Crystal record: SrPtSi3 (I4mm)

This crystal was derived from SrPtGe3 (I4mm) by replacing Ge by Si.

r2SCAN: meta-GGA DFT (VASP), gave the structure
PBEsol: plane-wave DFT (VASP), relaxed for itself
PET-OMat-S: machine-learned potential, relaxed for itself
LAK: meta-GGA DFT (VASP), relaxed for itself

Computing times, on virtual CPUs of a shared Intel Xeon server
Method | k-points | One run
r2SCAN (VASP) | 9×9×9 | not given
r2SCAN (GPAW) | 9×9×9 | 1.7 min on 6 CPUs
PBEsol (VASP) | 9×9×9 | not given
LAK (VASP) | 9×9×9 | not given
PET-OMat-S | n/a | under 1 s on 1 CPU
One run is the wall time to compute the 5-atom cell from scratch, at fixed geometry with those k-points, plus any analysis of its bands, orbitals and charges, which differs between methods.

The density of states is a broadened average over interpolated bands, and can be 20% or more from the value at the Fermi level itself.

Property | r2SCAN | PBEsol | PET-OMat-S | LAK
Formation energy (eV/atom) | −0.690 | −0.732 | −0.652 | −0.581
Volume per atom (Å³) | 18.52 | 18.19 | 18.83 | 18.57
Bulk modulus (GPa) | n/a | n/a | 96 | n/a
Density of states at E_F (states/eV per atom) | 0.28 | 0.29 | n/a | 0.28
Shear modulus (GPa) | n/a | n/a | 49 | n/a
Debye temperature from elasticity (K) | n/a | n/a | 343 | n/a

It has no band gap in r2SCAN, and the states at the Fermi level are mainly Si p and Pt d.

The measured lattice constant a is 4.3132 Å (Zeiringer, 2015), while r2SCAN gives 4.324 Å. The measured lattice constant c is 9.8893 Å (Zeiringer, 2015), while r2SCAN gives 9.905 Å. The measured volume per atom is 18.4 Å³ (Zeiringer, 2015), while r2SCAN gives 18.52 Å³.

At 0 K, PBEsol finds no imaginary vibration at the zone centre.

The crystal is tetragonal (I4mm). Its primitive cell in extended XYZ format, in Å:
5
Lattice="-4.324 0 0 0 -4.324 0 2.162 2.162 4.9523" pbc="T T T"
Si 0 -2.162 2.398
Si -2.162 0 2.398
Si -2.162 -2.162 1.013
Sr -2.162 -2.162 4.945
Pt 0 0 3.51